Relaxed structures: Cu2MnGeS4

One point defect at a time was put into Cu2MnGeS4: S vacancy (site 3 of 3); Cu-on-Ge antisite. The perfect cell has 32 atoms. Its lattice was held, and the atoms relaxed.

Cu2MnGeS4 (Pmn21), spin-polarized, relaxed in r2SCAN:
{"group": "Pmn2_1", "cell": {"a": 7.57, "b": 6.468, "c": 6.216}, "sites": [["Cu", "4b", 0.2495, 0.1735, 0.9996], ["Ge", "2a", 0, 0.6733, 0.993], ["Mn", "2a", 0, 0.3397, 0.4935], ["S", "2a", 0, 0.3433, 0.8819], ["S", "2a", 0, 0.6865, 0.3548], ["S", "4b", 0.2385, 0.8405, 0.8664]]}

Cu2MnGeS4 (Pmn21), spin-polarized, relaxed in PBEsol:
{"group": "Pmn2_1", "cell": {"a": 7.482, "b": 6.391, "c": 6.156}, "sites": [["Cu", "4b", 0.2498, 0.1736, 0.9998], ["Ge", "2a", 0, 0.6716, 0.9925], ["Mn", "2a", 0, 0.3394, 0.4945], ["S", "2a", 0, 0.3372, 0.8769], ["S", "2a", 0, 0.683, 0.3596], ["S", "4b", 0.2433, 0.8411, 0.866]]}

A neutral S vacancy (site 3 of 3) in Cu2MnGeS4 (Pmn21), 32-atom cell, spin-polarized, relaxed in r2SCAN:
31
Lattice="0 6.4676 6.2156 0 -6.4676 6.2156 7.5696 0 6.2156" pbc="T T T"
Cu 1.955 1.149 3.683
S 1.921 -1.057 3.912
Cu 1.829 -1.092 6.218
Cu 5.618 -1.033 6.223
Ge 0.433 -4.476 6.349
Mn 3.895 2.19 6.257
S 1.811 1.083 7.013
S 5.89 1.089 7.007
S 3.737 -2.013 7.098
Cu 5.65 1.142 9.253
Cu 1.848 1.165 9.293
Mn 7.504 -2.243 9.387
Ge 3.762 -2.075 9.352
Ge 3.757 4.363 9.361
S 3.85 -4.225 10.02
S 1.943 -1.009 10.136
S 5.558 -0.998 10.13
S 3.767 2.217 10.055
S 7.516 2.078 10.215
S 5.549 5.451 10.152
S -0.001 2.038 10.252
Cu 1.877 -1.583 12.286
Cu 5.702 -1.131 12.403
Ge 7.53 2.138 12.473
Mn 3.716 2.229 12.456
S 7.552 -2.242 13.13
S 5.707 1.046 13.23
S 7.486 4.274 13.174
S 3.787 -1.995 13.319
Mn 7.522 -2.146 15.498
Cu 5.738 1.105 15.51

A neutral S vacancy (site 3 of 3) in Cu2MnGeS4 (Pmn21), 32-atom cell, spin-polarized, relaxed in PBEsol:
31
Lattice="0 6.3905 6.1563 0 -6.3905 6.1563 7.4819 0 6.1563" pbc="T T T"
Cu 1.934 1.141 3.682
S 1.866 -1.048 3.879
Cu 1.81 -1.08 6.154
Cu 5.547 -1.018 6.16
Mn 3.812 2.163 6.182
Ge 0.438 -4.427 6.301
S 5.772 1.093 6.927
S 3.693 -2.006 6.999
S 1.815 1.06 6.96
Cu 5.59 1.13 9.157
Cu 1.834 1.151 9.216
Mn 7.421 -2.211 9.285
Ge 3.725 -2.056 9.265
Ge 3.719 4.298 9.275
S 3.833 -4.206 9.954
S 1.888 -0.994 10.037
S 5.538 -0.976 10.031
S 3.731 2.15 9.99
S 0.002 2.04 10.14
S 7.428 2.078 10.085
S 5.526 5.389 10.058
Cu 1.855 -1.58 12.162
Cu 5.635 -1.114 12.279
Mn 3.671 2.205 12.331
Ge 7.436 2.127 12.356
S 7.462 -2.196 13.031
S 5.6 1.025 13.103
S 7.394 4.268 13.079
S 3.754 -2 13.164
Mn 7.44 -2.118 15.348
Cu 5.685 1.089 15.35

A neutral Cu-on-Ge antisite in Cu2MnGeS4 (Pmn21), 32-atom cell, spin-polarized, relaxed in r2SCAN:
32
Lattice="0 6.4676 6.2156 0 -6.4676 6.2156 7.5696 0 6.2156" pbc="T T T"
Mn 0 -2.286 3.139
Cu 1.919 1.09 3.083
S 1.963 -1.059 3.952
S 0 2.045 3.973
Cu 5.639 -1.066 6.247
Ge 0 2.147 6.226
Cu 0 -4.36 6.256
Cu 1.84 -1.117 6.258
Mn 3.853 2.15 6.281
S 0 4.287 6.934
S 0 -2.212 6.973
S 1.817 1.06 7.02
S 1.832 -5.429 7.058
S 3.765 -2.059 7.116
S 5.738 1.038 7.058
Mn 0 -2.159 9.292
Cu 5.651 1.09 9.299
Cu 1.853 1.153 9.301
Ge 3.784 -2.121 9.378
Ge 3.786 4.346 9.378
S 3.794 -4.264 10.079
S 3.776 2.203 10.079
S 5.607 -1.059 10.168
S 1.981 -1.022 10.162
S 0 2.034 10.212
S 5.588 5.446 10.162
Cu 1.931 -1.066 12.463
Cu 5.73 -1.117 12.474
Mn 3.717 2.15 12.496
S 5.753 1.06 13.236
S 3.805 -2.059 13.331
Cu 5.717 1.153 15.517

A neutral Cu-on-Ge antisite in Cu2MnGeS4 (Pmn21), 32-atom cell, spin-polarized, relaxed in PBEsol:
32
Lattice="0 6.3905 6.1563 0 -6.3905 6.1563 7.4819 0 6.1563" pbc="T T T"
Mn 0 -2.246 3.095
Cu 1.895 1.071 3.056
S 1.893 -1.048 3.919
S 0 2.057 3.885
Cu 0 -4.294 6.201
Cu 1.829 -1.103 6.197
Cu 5.571 -1.059 6.182
Ge 0 2.134 6.16
Mn 3.802 2.12 6.213
S 0 -2.169 6.949
S 0 4.286 6.906
S 1.841 -5.346 6.978
S 3.72 -2.073 7.01
S 1.844 1.045 6.959
S 5.641 1.045 6.978
Mn 0 -2.12 9.2
Cu 1.829 1.137 9.215
Cu 5.587 1.071 9.212
Ge 3.74 -2.114 9.293
Ge 3.742 4.276 9.293
S 3.751 -4.265 10.025
S 3.731 2.125 10.025
S 1.915 -1.002 10.066
S 5.588 -1.048 10.076
S 0 2.062 10.109
S 5.566 5.389 10.066
Cu 1.911 -1.059 12.338
Cu 5.653 -1.103 12.353
Mn 3.68 2.12 12.369
S 5.637 1.045 13.116
S 3.762 -2.073 13.166
Cu 5.653 1.137 15.371
